Relaxed structures: Mg2SnSiN4

One point defect at a time was put into Mg2SnSiN4: Mg vacancy (site 2 of 2); Si vacancy; Si-on-Sn antisite. The perfect cell has 32 atoms. Its lattice was held, and the atoms relaxed.

A neutral Mg vacancy (site 2 of 2) in Mg2SnSiN4 (I-4), 32-atom cell, spin-polarized, relaxed in PBE (VASP):
{"group": "I-4", "cell": {"a": 6.701, "c": 17.778}, "sites": [["Mg", "2a", 0, 0, 0], ["Mg", "2b", 0, 0, 0.5], ["Mg", "2d", 0, 0.5, 0.75], ["Mg", "8g", 0.2487, 0.7505, 0.8757], ["N", "8g", 0.0006, 0.7194, 0.0563], ["N", "8g", 0.0012, 0.2195, 0.807], ["N", "8g", 0.0015, 0.718, 0.5555], ["N", "8g", 0.0019, 0.8065, 0.3123], ["Si", "4e", 0, 0, 0.2471], ["Si", "4f", 0, 0.5, 0.0003], ["Sn", "8g", 0.2492, 0.2508, 0.3754]]}

A neutral Si vacancy in Mg2SnSiN4 (I-4), 32-atom cell, spin-polarized, relaxed in PBE (VASP):
{"group": "I-4", "cell": {"a": 6.701, "c": 17.778}, "sites": [["Mg", "4e", 0, 0, 0.2535], ["Mg", "4f", 0, 0.5, 0.5049], ["Mg", "8g", 0.2395, 0.2482, 0.3786], ["N", "8g", 0.0006, 0.7175, 0.3069], ["N", "8g", 0.0036, 0.7753, 0.0524], ["N", "8g", 0.0047, 0.2164, 0.5562], ["N", "8g", 0.0063, 0.2369, 0.8191], ["Si", "2a", 0, 0, 0], ["Si", "2b", 0, 0, 0.5], ["Si", "2c", 0, 0.5, 0.25], ["Sn", "8g", 0.243, 0.2538, 0.123]]}

A neutral Si-on-Sn antisite in Mg2SnSiN4 (I-4), 32-atom cell, relaxed in PBE (VASP):
{"group": "I-4", "cell": {"a": 6.701, "c": 17.778}, "sites": [["Mg", "4e", 0, 0, 0.2434], ["Mg", "4f", 0, 0.5, 0.5014], ["Mg", "8g", 0.2407, 0.7572, 0.3798], ["N", "8g", 0.0302, 0.7481, 0.0681], ["N", "8g", 0.0309, 0.2462, 0.3175], ["N", "8g", 0.0322, 0.2602, 0.8251], ["N", "8g", 0.0351, 0.7829, 0.5587], ["Si", "2b", 0, 0, 0.5], ["Si", "8g", 0.2411, 0.2454, 0.3788], ["Sn", "2a", 0, 0, 0], ["Sn", "2c", 0, 0.5, 0.25], ["Sn", "2d", 0, 0.5, 0.75]]}
